Relaxed structures: SrIn2P2

In SrIn2P2, every In atom was replaced by Al or Ga. Each began in the structure of SrIn2P2, and the atoms and the lattice relaxed within its symmetry.

SrIn2P2 (R-3m), relaxed in HSE06 (our DFT code):
{"group": "R-3m", "cell": {"a": 4.121, "c": 26.863}, "sites": [["In", "6c", 0, 0, 0.4481], ["P", "6c", 0, 0, 0.2607], ["Sr", "3a", 0, 0, 0]]}

SrIn2P2 (R-3m), relaxed in optB88-vdW (VASP):
{"group": "R-3m", "cell": {"a": 4.153, "c": 26.896}, "sites": [["In", "6c", 0, 0, 0.4479], ["P", "6c", 0, 0, 0.2617], ["Sr", "3a", 0, 0, 0]]}

SrIn2P2 (R-3m), relaxed in r2SCAN+SOC (our DFT code):
{"group": "R-3m", "cell": {"a": 4.128, "c": 26.858}, "sites": [["In", "6c", 0, 0, 0.4481], ["P", "6c", 0, 0, 0.2607], ["Sr", "3a", 0, 0, 0]]}

SrIn2P2 (R-3m), relaxed in OFR2 (VASP):
{"group": "R-3m", "cell": {"a": 4.102, "c": 26.64}, "sites": [["In", "6c", 0, 0, 0.4481], ["P", "6c", 0, 0, 0.2611], ["Sr", "3a", 0, 0, 0]]}

SrIn2P2 (R-3m), relaxed in CAM-B3LYP (our DFT code):
{"group": "R-3m", "cell": {"a": 4.129, "c": 26.88}, "sites": [["In", "6c", 0, 0, 0.4484], ["P", "6c", 0, 0, 0.26], ["Sr", "3a", 0, 0, 0]]}

SrIn2P2 (R-3m), relaxed in PBEsol+D3(BJ) (SIESTA):
{"group": "R-3m", "cell": {"a": 4.071, "c": 26.307}, "sites": [["In", "6c", 0, 0, 0.448], ["P", "6c", 0, 0, 0.262], ["Sr", "3a", 0, 0, 0]]}

SrAl2P2 (R-3m), relaxed in PBEsol (our DFT code):
{"group": "R-3m", "cell": {"a": 3.887, "c": 25.646}, "sites": [["Al", "6c", 0, 0, 0.45], ["P", "6c", 0, 0, 0.2544], ["Sr", "3a", 0, 0, 0]]}

SrAl2P2 (R-3m), relaxed in r2SCAN (our DFT code):
{"group": "R-3m", "cell": {"a": 3.911, "c": 25.843}, "sites": [["Al", "6c", 0, 0, 0.4503], ["P", "6c", 0, 0, 0.2536], ["Sr", "3a", 0, 0, 0]]}

SrAl2P2 (R-3m), relaxed in r2SCAN+SOC (our DFT code):
{"group": "R-3m", "cell": {"a": 3.911, "c": 25.841}, "sites": [["Al", "6c", 0, 0, 0.4503], ["P", "6c", 0, 0, 0.2536], ["Sr", "3a", 0, 0, 0]]}

SrAl2P2 (R-3m), relaxed in OFR2 (VASP):
{"group": "R-3m", "cell": {"a": 3.896, "c": 25.659}, "sites": [["Al", "6c", 0, 0, 0.4502], ["P", "6c", 0, 0, 0.2541], ["Sr", "3a", 0, 0, 0]]}

SrAl2P2 (R-3m), relaxed in CAM-B3LYP (our DFT code):
{"group": "R-3m", "cell": {"a": 3.914, "c": 25.864}, "sites": [["Al", "6c", 0, 0, 0.4506], ["P", "6c", 0, 0, 0.2535], ["Sr", "3a", 0, 0, 0]]}

SrAl2P2 (R-3m), relaxed in PBEsol+D3(BJ) (SIESTA):
{"group": "R-3m", "cell": {"a": 3.864, "c": 25.371}, "sites": [["Al", "6c", 0, 0, 0.4499], ["P", "6c", 0, 0, 0.2548], ["Sr", "3a", 0, 0, 0]]}

SrGa2P2 (R-3m), relaxed in PBEsol (our DFT code):
{"group": "R-3m", "cell": {"a": 3.896, "c": 25.009}, "sites": [["Ga", "6c", 0, 0, 0.4514], ["P", "6c", 0, 0, 0.2529], ["Sr", "3a", 0, 0, 0]]}

SrGa2P2 (R-3m), relaxed in optB88-vdW (VASP):
{"group": "R-3m", "cell": {"a": 3.949, "c": 25.324}, "sites": [["Ga", "6c", 0, 0, 0.4516], ["P", "6c", 0, 0, 0.2532], ["Sr", "3a", 0, 0, 0]]}

SrGa2P2 (R-3m), relaxed in r2SCAN+SOC (our DFT code):
{"group": "R-3m", "cell": {"a": 3.919, "c": 25.244}, "sites": [["Ga", "6c", 0, 0, 0.4518], ["P", "6c", 0, 0, 0.2523], ["Sr", "3a", 0, 0, 0]]}

SrGa2P2 (R-3m), relaxed in OFR2 (VASP):
{"group": "R-3m", "cell": {"a": 3.899, "c": 25.041}, "sites": [["Ga", "6c", 0, 0, 0.4518], ["P", "6c", 0, 0, 0.2525], ["Sr", "3a", 0, 0, 0]]}

SrGa2P2 (R-3m), relaxed in CAM-B3LYP (our DFT code):
{"group": "R-3m", "cell": {"a": 3.924, "c": 25.369}, "sites": [["Ga", "6c", 0, 0, 0.4519], ["P", "6c", 0, 0, 0.2524], ["Sr", "3a", 0, 0, 0]]}

SrGa2P2 (R-3m), relaxed in PBEsol+D3(BJ) (SIESTA):
{"group": "R-3m", "cell": {"a": 3.876, "c": 24.73}, "sites": [["Ga", "6c", 0, 0, 0.4512], ["P", "6c", 0, 0, 0.2535], ["Sr", "3a", 0, 0, 0]]}

SrAl2P2 (R-3m), held on the lattice of SrIn2P2, relaxed in HSE06 (our DFT code):
{"group": "R-3m", "cell": {"a": 4.121, "c": 26.861}, "sites": [["Al", "6c", 0, 0, 0.4502], ["P", "6c", 0, 0, 0.2528], ["Sr", "3a", 0, 0, 0]]}

SrAl2P2 (R-3m), held on the lattice of SrIn2P2, relaxed in PBEsol (our DFT code):
{"group": "R-3m", "cell": {"a": 4.097, "c": 26.545}, "sites": [["Al", "6c", 0, 0, 0.4498], ["P", "6c", 0, 0, 0.2536], ["Sr", "3a", 0, 0, 0]]}

SrAl2P2 (R-3m), held on the lattice of SrIn2P2, relaxed in r2SCAN (our DFT code):
{"group": "R-3m", "cell": {"a": 4.129, "c": 26.867}, "sites": [["Al", "6c", 0, 0, 0.4502], ["P", "6c", 0, 0, 0.2529], ["Sr", "3a", 0, 0, 0]]}

SrAl2P2 (R-3m), held on the lattice of SrIn2P2, relaxed in r2SCAN+SOC (our DFT code):
{"group": "R-3m", "cell": {"a": 4.128, "c": 26.859}, "sites": [["Al", "6c", 0, 0, 0.4502], ["P", "6c", 0, 0, 0.2529], ["Sr", "3a", 0, 0, 0]]}

SrAl2P2 (R-3m), held on the lattice of SrIn2P2, relaxed in OFR2 (VASP):
{"group": "R-3m", "cell": {"a": 4.102, "c": 26.639}, "sites": [["Al", "6c", 0, 0, 0.4501], ["P", "6c", 0, 0, 0.2534], ["Sr", "3a", 0, 0, 0]]}

SrAl2P2 (R-3m), held on the lattice of SrIn2P2, relaxed in CAM-B3LYP (our DFT code):
{"group": "R-3m", "cell": {"a": 4.129, "c": 26.886}, "sites": [["Al", "6c", 0, 0, 0.4506], ["P", "6c", 0, 0, 0.2527], ["Sr", "3a", 0, 0, 0]]}

SrAl2P2 (R-3m), held on the lattice of SrIn2P2, relaxed in PBEsol+D3(BJ) (SIESTA):
{"group": "R-3m", "cell": {"a": 4.071, "c": 26.306}, "sites": [["Al", "6c", 0, 0, 0.4498], ["P", "6c", 0, 0, 0.254], ["Sr", "3a", 0, 0, 0]]}
